Relaxed structures: Sn3PtS6Te2

One point defect at a time was put into Sn3PtS6Te2: S vacancy (site 1 of 4); Te vacancy (next to 1 Pt and 2 Sn). The perfect cell has 24 atoms. Its lattice was held, and the atoms relaxed.

Sn3PtS6Te2 (Cm), relaxed in HSE06 (our DFT code):
{"group": "Cm", "cell": {"a": 12.718, "b": 7.82, "c": 7.374, "beta": 124.32}, "sites": [["Pt", "2a", 0.1243, 0.5, 0.3766], ["S", "2a", 0.3567, 0.5, 0.6031], ["S", "2a", 0.3797, 0, 0.6282], ["S", "4b", 0.1176, 0.2854, 0.6049], ["S", "4b", 0.1303, 0.2874, 0.153], ["Sn", "2a", 0.1255, 0.5, 0.8757], ["Sn", "4b", 0.3745, 0.2526, 0.387], ["Te", "2a", 0.3709, 0, 0.1036], ["Te", "2a", 0.398, 0.5, 0.1231]]}

Sn3PtS6Te2 (Cm), relaxed in BEEF-vdW (VASP):
{"group": "Cm", "cell": {"a": 12.901, "b": 7.935, "c": 7.485, "beta": 124.41}, "sites": [["Pt", "2a", 0.1238, 0.5, 0.3761], ["S", "2a", 0.3579, 0.5, 0.6062], ["S", "2a", 0.3792, 0, 0.6295], ["S", "4b", 0.1187, 0.2843, 0.6058], ["S", "4b", 0.1291, 0.2863, 0.1525], ["Sn", "2a", 0.1256, 0.5, 0.8754], ["Sn", "4b", 0.3745, 0.2527, 0.3872], ["Te", "2a", 0.3688, 0, 0.0995], ["Te", "2a", 0.4, 0.5, 0.1224]]}

A neutral S vacancy (site 1 of 4) in Sn3PtS6Te2 (Cm), 24-atom cell, relaxed in HSE06 (our DFT code):
23
Lattice="-6.4762 3.9099 -0.0014 -6.4762 -3.9099 -0.0014 4.3202 0 11.9618" pbc="T T T"
S -5.275 1.678 0.601
S -5.178 -1.746 0.651
S -2.257 -0.102 0.713
S -8.415 -0.389 0.871
Sn -3.301 1.806 2.112
Sn -3.121 -2.014 2.169
Sn -6.3 0.024 2.161
S -7.595 1.506 3.722
Te -10.788 -0.081 3.8
Te -4.159 -0.11 4.112
Pt -8.587 -0.039 5.177
S -6.717 0.039 6.602
S -3.107 2.341 6.612
S -0.033 0.086 6.711
S -3.406 -1.752 6.984
Sn -1.135 -1.905 8.046
Sn 2.143 0.147 8.147
Sn -1.081 2.037 8.148
S -5.55 2.303 9.661
S -5.581 -2.232 9.791
Te -2.245 0.038 9.83
Te -8.58 0.09 9.971
Pt 0.019 -0.022 11.166

A neutral S vacancy (site 1 of 4) in Sn3PtS6Te2 (Cm), 24-atom cell, relaxed in PBEsol (our DFT code):
23
Lattice="-6.4183 3.8666 -0.0063 -6.4183 -3.8666 -0.0063 4.2907 0 11.9197" pbc="T T T"
S -5.215 -1.637 0.579
S -2.232 -0.1 0.614
S -4.98 1.779 0.708
S -8.351 -0.16 0.808
Sn -3.145 -1.985 2.065
Sn -6.245 0.194 2.164
Sn -2.955 1.854 2.411
S -7.647 1.634 3.745
Te -10.944 0.044 3.757
Te -4.256 -0.199 4.164
Pt -8.688 0.054 5.175
S -6.689 -0.018 6.471
S -3.137 2.221 6.504
S -3.18 -2.089 6.67
S 0.005 -0.042 6.66
Sn -1.046 1.936 8.039
Sn -1.066 -1.941 8.113
Sn 2.128 0.006 8.188
S -5.453 -2.157 9.682
S -5.47 2.194 9.718
Te -2.278 0.067 9.813
Te -8.469 -0.009 10.004
Pt 0.057 0.04 11.143

A neutral S vacancy (site 1 of 4) in Sn3PtS6Te2 (Cm), 24-atom cell, relaxed in r2SCAN (our DFT code):
23
Lattice="-6.4793 3.9199 0.007 -6.4793 -3.9199 0.007 4.3067 0 12.0106" pbc="T T T"
S -5.282 1.687 0.625
S -5.191 -1.757 0.654
S -2.241 -0.097 0.708
S -8.43 -0.368 0.868
Sn -3.287 1.819 2.137
Sn -3.116 -2.017 2.17
Sn -6.307 0.018 2.193
Te -10.825 -0.063 3.829
S -7.601 1.513 3.768
Te -4.137 -0.113 4.153
Pt -8.612 -0.034 5.212
S -6.722 0.036 6.631
S -3.128 2.342 6.637
S -0.045 0.081 6.726
S -3.421 -1.766 7.008
Sn -1.139 -1.911 8.088
Sn 2.128 0.14 8.19
Sn -1.089 2.036 8.178
S -5.555 2.296 9.729
S -5.588 -2.231 9.845
Te -2.285 0.034 9.864
Te -8.588 0.083 10.042
Pt -0.006 -0.019 11.216

A neutral S vacancy (site 1 of 4) in Sn3PtS6Te2 (Cm), 24-atom cell, relaxed in BEEF-vdW (VASP):
23
Lattice="-6.5624 3.9675 0.0024 -6.5624 -3.9675 0.0024 4.3708 0 12.1381" pbc="T T T"
S -5.248 -1.791 0.637
S -5.342 1.695 0.637
S -2.253 -0.116 0.708
S -8.525 -0.39 0.861
Sn -3.15 -2.047 2.18
Sn -6.384 -0.003 2.213
Sn -3.313 1.82 2.166
S -7.697 1.535 3.799
Te -10.968 -0.054 3.868
Te -4.194 -0.148 4.221
Pt -8.716 -0.035 5.25
S -6.809 0.036 6.683
S -3.169 2.385 6.69
S -0.036 0.096 6.784
S -3.469 -1.734 7.114
Sn -1.14 -1.929 8.163
Sn 2.157 0.167 8.276
Sn -1.109 2.062 8.259
S -5.615 2.329 9.821
S -5.669 -2.252 9.948
Te -2.315 0.032 9.972
Te -8.697 0.096 10.151
Pt 0.003 -0.023 11.328

A neutral Te vacancy (next to 1 Pt and 2 Sn) in Sn3PtS6Te2 (Cm), 24-atom cell, relaxed in HSE06 (our DFT code):
23
Lattice="-6.4762 3.9099 -0.0014 -6.4762 -3.9099 -0.0014 4.3202 0 11.9618" pbc="T T T"
S -5.324 -1.672 0.692
S -2.256 0 0.652
S -5.324 1.672 0.692
S -8.951 0 0.873
Sn -3.193 -1.78 2.129
Sn -3.193 1.78 2.129
Sn -6.59 0 2.21
S -7.795 -1.658 3.723
S -7.795 1.658 3.723
Te -4.358 0 4.09
Pt -8.711 0 5.109
S -3.029 -2.287 6.568
S -3.029 2.287 6.568
S 0.107 0 6.711
S -6.061 0 7.074
Sn -0.929 -2.049 8.063
Sn -0.929 2.049 8.063
Sn 2.203 0 8.187
Te -2.197 0 9.728
S -5.525 -2.281 9.789
S -5.525 2.281 9.789
Te -8.527 0 9.97
Pt -0.01 0 11.187

A neutral Te vacancy (next to 1 Pt and 2 Sn) in Sn3PtS6Te2 (Cm), 24-atom cell, relaxed in PBEsol (our DFT code):
23
Lattice="-6.4183 3.8666 -0.0063 -6.4183 -3.8666 -0.0063 4.2907 0 11.9197" pbc="T T T"
S -5.29 -1.679 0.641
S -2.23 0 0.624
S -5.29 1.679 0.641
S -8.862 0 0.836
Sn -3.171 -1.769 2.159
Sn -6.523 0 2.177
Sn -3.171 1.769 2.159
S -7.67 -1.658 3.741
S -7.67 1.658 3.741
Te -4.339 0 4.171
Pt -8.609 0 5.083
S -3.026 -2.241 6.504
S -3.026 2.241 6.504
S 0.095 0 6.633
S -5.977 0 7
Sn -0.922 -2.002 8.017
Sn -0.922 2.002 8.017
Sn 2.188 0 8.163
S -5.453 -2.221 9.747
Te -2.231 0 9.721
S -5.453 2.221 9.747
Te -8.424 0 9.986
Pt -0.001 0 11.144

A neutral Te vacancy (next to 1 Pt and 2 Sn) in Sn3PtS6Te2 (Cm), 24-atom cell, relaxed in r2SCAN (our DFT code):
23
Lattice="-6.4793 3.9199 0.007 -6.4793 -3.9199 0.007 4.3067 0 12.0106" pbc="T T T"
S -5.342 -1.686 0.692
S -2.254 0 0.666
S -5.342 1.686 0.692
S -8.956 0 0.874
Sn -3.203 -1.791 2.151
Sn -6.597 0 2.225
Sn -3.203 1.791 2.151
S -7.792 -1.664 3.764
S -7.792 1.664 3.764
Te -4.369 0 4.135
Pt -8.718 0 5.143
S -3.043 -2.289 6.589
S -3.043 2.289 6.589
S 0.099 0 6.722
S -6.055 0 7.118
Sn -0.936 -2.047 8.099
Sn -0.936 2.047 8.099
Sn 2.195 0 8.222
S -5.532 -2.278 9.845
Te -2.241 0 9.77
S -5.532 2.278 9.845
Te -8.531 0 10.037
Pt -0.033 0 11.234

A neutral Te vacancy (next to 1 Pt and 2 Sn) in Sn3PtS6Te2 (Cm), 24-atom cell, relaxed in BEEF-vdW (VASP):
23
Lattice="-6.5624 3.9675 0.0024 -6.5624 -3.9675 0.0024 4.3708 0 12.1381" pbc="T T T"
S -5.419 -1.706 0.683
S -2.288 0 0.684
S -5.419 1.706 0.683
S -9.075 0 0.874
Sn -3.255 -1.816 2.18
Sn -6.685 0 2.238
Sn -3.255 1.816 2.18
S -7.88 -1.686 3.797
S -7.88 1.686 3.797
Te -4.441 0 4.201
Pt -8.822 0 5.183
S -3.071 -2.32 6.642
S -3.071 2.32 6.642
S 0.117 0 6.779
S -6.107 0 7.202
Sn -0.935 -2.073 8.178
Sn -0.935 2.073 8.178
Sn 2.228 0 8.304
S -5.595 -2.309 9.945
Te -2.262 0 9.873
S -5.595 2.309 9.945
Te -8.636 0 10.147
Pt -0.027 0 11.349
